Computed properties of TaNb3Ni12 (Immm)

This crystal was modelled from TaNi3 (I4/mmm) by replacing 75% of the Ta by Nb in an ordered pattern.

How was it computed?
Structure relaxed by r2SCAN in the program VASP. Relaxed separately: PBEsol (VASP) and the machine-learned potential MACE-MPA-0.

Computing times, on virtual CPUs of a shared Intel Xeon server
Method | k-points | One run
r2SCAN (VASP) | 7×7×7 | 4.2 min on 16 CPUs
PBEsol (VASP) | 7×7×7 | 3 min on 8 CPUs
MACE-MPA-0 | n/a | under 1 s on 1 CPU
One run is the wall time to compute the 16-atom cell from scratch, at fixed geometry with those k-points, plus any analysis of its bands, orbitals and charges, which differs between methods.

The properties listed below are for a state with no moment on Ni. The density of states is a broadened average over interpolated bands, and can be 20% or more from the value at the Fermi level itself.

Where are the atoms?
The crystal is orthorhombic (Immm). Its primitive cell in fractional coordinates:
a, b, c = 5.096, 6.798, 6.798 Å; α, β, γ = 97.05°, 112.01°, 112.01°
Ni 0.5 0.4998 0.5002
Ni 0.5 0.0002 0.9998
Ni 0 0.75 0.25
Ni 0 0.25 0.75
Ni 0.0004 0.3753 0.1252
Ni 0.9996 0.8748 0.6247
Ni 0.5001 0.6252 0.8753
Ni 0.4999 0.1247 0.3748
Ni 0.5001 0.3753 0.1252
Ni 0.4999 0.8748 0.6247
Ni 0.0004 0.6252 0.8753
Ni 0.9996 0.1247 0.3748
Nb 0 0.9999 0.0001
Nb 0 0.5001 0.4999
Nb 0.5 0.25 0.75
Ta 0.5 0.75 0.25

What does the calculation predict?
Property | Method and value
Formation energy (eV/atom) | r2SCAN gives −0.295, PBEsol gives −0.340, MACE-MPA-0 gives −0.305
Volume per atom (Å³) | r2SCAN gives 12.05, PBEsol gives 11.89, MACE-MPA-0 gives 12.54
Bulk modulus (GPa) | MACE-MPA-0 gives 225
Density of states within 0.4 eV of E_F (states/eV per atom) | r2SCAN gives 0.47, PBEsol gives 0.50

It has no band gap in r2SCAN, and the states at the Fermi level are mainly Ni d.

What is known of its stability?
At 0 K, MACE-MPA-0 finds no imaginary vibration in a supercell of 32 atoms.